Relaxed structures: SnGeBi2Te5

In SnGeBi2Te5, a fraction x of the Sn atoms was replaced by Pb. Every composition used one cell of 18 atoms with 2 of these sites, and the atoms and the lattice relaxed.

SnGeBi2Te5 (P1), relaxed in PBEsol (VASP):
18
Lattice="6.8337 -3.1093 -0.0064 -0.1225 3.1218 -6.8934 6.8101 9.2754 -0.0521" pbc="T T T"
Te 9.356 3.123 -5.471
Te 9.347 9.268 -5.51
Bi 2.646 3.148 -5.392
Sn 9.54 6.244 -5.356
Bi 5.404 0.057 -4.376
Bi 5.456 6.284 -4.296
Te 5.517 3.104 -4.189
Te 5.511 9.31 -4.189
Te 1.24 2.814 -2.65
Te 8.077 5.959 -2.693
Sn 10.749 6.221 -1.405
Te 4.172 -0.006 -1.318
Bi 3.977 3.16 -1.337
Te 4.141 6.223 -1.334
Ge 6.729 0.165 -0.152
Ge 6.704 6.306 -0.178
Te 6.872 9.177 -0.188
Te 6.906 3.007 -0.118
